Relaxed structures: ZnCl2

Biaxial strain was applied to a sheet of ZnCl2 in its plane. Positive strain is tensile. Only the atoms relaxed in the strained cells.

A sheet of ZnCl2, -2% biaxial strain in its plane, relaxed in PBE (VASP):
3
Lattice="3.5248 0 0 -1.7624 3.0525 0 0 0 15.7477" pbc="T T F"
Cl 1.762 1.018 6.474
Zn 0 0 7.874
Cl 0 2.035 9.274

A sheet of ZnCl2, -1% biaxial strain in its plane, relaxed in PBE (VASP):
3
Lattice="3.5607 0 0 -1.7804 3.0837 0 0 0 15.7477" pbc="T T F"
Cl 1.78 1.028 6.488
Zn 0 0 7.874
Cl 0 2.056 9.26

A sheet of ZnCl2, +1% biaxial strain in its plane, relaxed in PBE (VASP):
3
Lattice="3.6327 0 0 -1.8163 3.146 0 0 0 15.7477" pbc="T T F"
Cl 1.816 1.049 6.516
Zn 0 0 7.874
Cl 0 2.097 9.232

A sheet of ZnCl2, +2% biaxial strain in its plane, relaxed in PBE (VASP):
3
Lattice="3.6686 0 0 -1.8343 3.1771 0 0 0 15.7477" pbc="T T F"
Cl 1.834 1.059 6.53
Zn 0 0 7.874
Cl 0 2.118 9.217
